Relaxed structures: YRu2

Films of YRu2 with (10-10) faces were cut to different thicknesses. Each has the bulk's composition, and bare surfaces. The in-plane lattice was held at the bulk's, and all atoms relaxed.

YRu2 (P63/mmc), relaxed in r2SCAN:
{"group": "P6_3/mmc", "cell": {"a": 5.225, "c": 8.942}, "sites": [["Ru", "2a", 0, 0, 0], ["Ru", "6h", 0.1702, 0.3404, 0.75], ["Y", "4f", "1/3", "2/3", 0.0677]]}

YRu2 (P63/mmc), relaxed in PBEsol:
{"group": "P6_3/mmc", "cell": {"a": 5.202, "c": 8.818}, "sites": [["Ru", "2a", 0, 0, 0], ["Ru", "6h", 0.17, 0.3401, 0.75], ["Y", "4f", "1/3", "2/3", 0.0667]]}

The (10-10) surface of YRu2 (P63/mmc), 4.5 Å film, relaxed in r2SCAN:
12
Lattice="5.2256 0 0 0 8.9405 0 0 0 16.0638" pbc="T T F"
Y 0 0.387 6.387
Y 0 4.083 6.387
Ru 2.613 2.235 6.49
Ru 1.141 6.705 7.617
Ru 4.085 6.705 7.617
Ru 2.613 0 8.032
Ru 2.613 4.47 8.032
Ru 1.141 2.235 8.447
Ru 4.085 2.235 8.447
Ru 2.613 6.705 9.574
Y 0 4.857 9.676
Y 0 8.553 9.676

The (10-10) surface of YRu2 (P63/mmc), 4.5 Å film, relaxed in PBEsol:
12
Lattice="5.2018 0 0 0 8.818 0 0 0 16.0638" pbc="T T F"
Y 0 0.402 6.406
Y 0 4.007 6.406
Ru 2.601 2.205 6.524
Ru 1.147 6.614 7.565
Ru 4.055 6.614 7.565
Ru 2.601 0 8.032
Ru 2.601 4.409 8.032
Ru 1.147 2.205 8.498
Ru 4.055 2.205 8.498
Ru 2.601 6.614 9.54
Y 0 4.811 9.658
Y 0 8.416 9.658

The (10-10) surface of YRu2 (P63/mmc), 9.0 Å film, relaxed in r2SCAN:
24
Lattice="5.2256 0 0 0 8.9405 0 0 0 20.5686" pbc="T T F"
Y 0 0.45 6.403
Y 0 4.02 6.403
Ru 2.613 2.235 6.562
Ru 1.202 6.705 7.446
Ru 4.023 6.705 7.446
Ru 2.613 0.038 7.813
Ru 2.613 4.432 7.813
Ru 1.215 2.235 8.669
Ru 4.011 2.235 8.669
Y 0 5.074 9.589
Ru 2.613 6.705 9.591
Y 0 8.337 9.589
Y 2.613 0.604 10.98
Ru 0 2.235 10.978
Y 2.613 3.866 10.98
Ru 1.398 6.705 11.9
Ru 3.827 6.705 11.9
Ru 0 4.509 12.755
Ru 0 8.902 12.755
Ru 1.411 2.235 13.123
Ru 3.815 2.235 13.123
Ru 0 6.705 14.007
Y 2.613 4.92 14.166
Y 2.613 8.491 14.166

The (10-10) surface of YRu2 (P63/mmc), 9.0 Å film, relaxed in PBEsol:
24
Lattice="5.2018 0 0 0 8.818 0 0 0 20.5686" pbc="T T F"
Y 0 0.448 6.437
Y 0 3.961 6.437
Ru 2.601 2.205 6.578
Ru 1.202 6.614 7.446
Ru 4 6.614 7.446
Ru 2.601 0.025 7.846
Ru 2.601 4.384 7.846
Ru 1.215 2.205 8.681
Ru 3.987 2.205 8.681
Y 0 4.998 9.597
Ru 2.601 6.614 9.589
Y 0 8.229 9.597
Y 2.601 0.589 10.972
Ru 0 2.205 10.98
Y 2.601 3.82 10.972
Ru 1.386 6.614 11.888
Ru 3.816 6.614 11.888
Ru 0 4.434 12.723
Ru 0 8.793 12.723
Ru 1.399 2.205 13.122
Ru 3.802 2.205 13.122
Ru 0 6.614 13.99
Y 2.601 4.857 14.131
Y 2.601 8.37 14.131

The (10-10) surface of YRu2 (P63/mmc), 13.5 Å film, relaxed in r2SCAN:
36
Lattice="5.2256 0 0 0 8.9405 0 0 0 25.0733" pbc="T T F"
Y 0 0.439 6.378
Y 0 4.031 6.378
Ru 2.613 2.235 6.56
Ru 1.231 6.705 7.425
Ru 3.995 6.705 7.425
Ru 2.613 0.06 7.784
Ru 2.613 4.411 7.784
Ru 1.207 2.235 8.676
Ru 4.019 2.235 8.676
Y 0 5.056 9.528
Y 0 8.354 9.528
Ru 2.613 6.705 9.608
Y 2.613 0.619 10.993
Ru 0 2.235 11.013
Y 2.613 3.851 10.993
Ru 1.329 6.705 11.792
Ru 3.896 6.705 11.792
Ru 0 0 12.537
Ru 0 4.47 12.537
Ru 1.329 2.235 13.281
Ru 3.896 2.235 13.281
Y 2.613 5.089 14.08
Ru 0 6.705 14.06
Y 2.613 8.321 14.08
Y 0 0.586 15.546
Ru 2.613 2.235 15.465
Y 0 3.884 15.546
Ru 1.207 6.705 16.397
Ru 4.019 6.705 16.397
Ru 2.613 4.53 17.289
Ru 2.613 8.881 17.289
Ru 1.231 2.235 17.648
Ru 3.995 2.235 17.648
Ru 2.613 6.705 18.513
Y 0 4.91 18.695
Y 0 8.501 18.695

The (10-10) surface of YRu2 (P63/mmc), 13.5 Å film, relaxed in PBEsol:
36
Lattice="5.2018 0 0 0 8.818 0 0 0 25.0733" pbc="T T F"
Y 0 0.444 6.426
Y 0 3.965 6.426
Ru 2.601 2.205 6.585
Ru 1.22 6.614 7.444
Ru 3.982 6.614 7.444
Ru 2.601 0.044 7.831
Ru 2.601 4.365 7.831
Ru 1.208 2.205 8.698
Ru 3.994 2.205 8.698
Y 0 4.979 9.551
Ru 2.601 6.614 9.606
Y 0 8.248 9.551
Y 2.601 0.6 10.997
Ru 0 2.205 11.023
Y 2.601 3.809 10.997
Ru 1.329 6.614 11.798
Ru 3.873 6.614 11.798
Ru 0 0 12.537
Ru 0 4.409 12.537
Ru 1.329 2.205 13.276
Ru 3.873 2.205 13.276
Ru 0 6.614 14.05
Y 2.601 5.009 14.076
Y 2.601 8.218 14.076
Y 0 0.57 15.522
Ru 2.601 2.205 15.467
Y 0 3.839 15.522
Ru 1.208 6.614 16.376
Ru 3.994 6.614 16.376
Ru 2.601 4.453 17.242
Ru 2.601 8.774 17.242
Ru 1.22 2.205 17.629
Ru 3.982 2.205 17.629
Ru 2.601 6.614 18.488
Y 0 4.853 18.647
Y 0 8.374 18.647
